Relaxed structures: In2AsSb

In In2AsSb, every As atom was replaced by N or P. Each began in the structure of In2AsSb, and the atoms and the lattice relaxed within its symmetry.

In2NSb (R3m), relaxed in PBEsol (VASP):
{"group": "R3m", "cell": {"a": 3.858, "c": 21.785}, "sites": [["In", "3a", 0, 0, 0.5182], ["In", "3a", 0, 0, 0.9736], ["N", "3a", 0, 0, 0.8747], ["Sb", "3a", 0, 0, 0.3836]]}
